Relaxed structures: La2GaAlO6

Biaxial strain was applied to La2GaAlO6 in the (001) plane. Positive strain is tensile. Indices refer to the conventional cell of the ordered crystal (C2/m). The atoms and the rest of the lattice relaxed, so that the only stress is the imposed one.

La2GaAlO6 (C2/m), relaxed in LDA (VASP):
{"group": "C2/m", "cell": {"a": 9.293, "b": 5.359, "c": 5.408, "beta": 125.51}, "sites": [["Al", "2c", 0, 0, 0.5], ["Ga", "2b", 0, 0.5, 0], ["La", "4i", 0.2499, 0.5, 0.7466], ["O", "4i", 0.2454, 0, 0.806], ["O", "8j", 0.0322, 0.2459, 0.2872]]}

La2GaAlO6 (C2/m), -1% biaxial strain in the (001) plane, relaxed in LDA (VASP):
{"group": "C2/m", "cell": {"a": 9.2, "b": 5.305, "c": 5.415, "beta": 125.08}, "sites": [["Al", "2c", 0, 0, 0.5], ["Ga", "2b", 0, 0.5, 0], ["La", "4i", 0.2489, 0.5, 0.7465], ["O", "4i", 0.2453, 0, 0.8053], ["O", "8j", 0.0318, 0.2465, 0.2874]]}

La2GaAlO6 (C2/m), -0.5% biaxial strain in the (001) plane, relaxed in LDA (VASP):
{"group": "C2/m", "cell": {"a": 9.246, "b": 5.332, "c": 5.411, "beta": 125.3}, "sites": [["Al", "2c", 0, 0, 0.5], ["Ga", "2b", 0, 0.5, 0], ["La", "4i", 0.2494, 0.5, 0.7465], ["O", "4i", 0.2454, 0, 0.8056], ["O", "8j", 0.0319, 0.2462, 0.2873]]}

La2GaAlO6 (C2/m), +0.5% biaxial strain in the (001) plane, relaxed in LDA (VASP):
{"group": "C2/m", "cell": {"a": 9.283, "b": 5.386, "c": 5.405, "beta": 125.25}, "sites": [["Al", "2c", 0, 0, 0.5], ["Ga", "2b", 0, 0.5, 0], ["La", "4i", 0.2496, 0, 0.2459], ["O", "4i", 0.2454, 0, 0.6843], ["O", "8j", 0.0324, 0.2456, 0.7778]]}

La2GaAlO6 (C2/m), +1% biaxial strain in the (001) plane, relaxed in LDA (VASP):
{"group": "C2/m", "cell": {"a": 9.263, "b": 5.413, "c": 5.403, "beta": 124.88}, "sites": [["Al", "2c", 0, 0, 0.5], ["Ga", "2b", 0, 0.5, 0], ["La", "4i", 0.2491, 0, 0.245], ["O", "4i", 0.2454, 0, 0.6837], ["O", "8j", 0.0328, 0.2453, 0.7784]]}

La2GaAlO6 (C2/m), +1% biaxial strain in the (001) plane, other dimensions held, relaxed in LDA (VASP):
{"group": "C2/m", "cell": {"a": 9.314, "b": 5.413, "c": 5.426, "beta": 125.17}, "sites": [["Al", "2c", 0, 0, 0.5], ["Ga", "2b", 0, 0.5, 0], ["La", "4i", 0.2495, 0, 0.2454], ["O", "4i", 0.2454, 0, 0.6827], ["O", "8j", 0.0334, 0.2455, 0.7788]]}
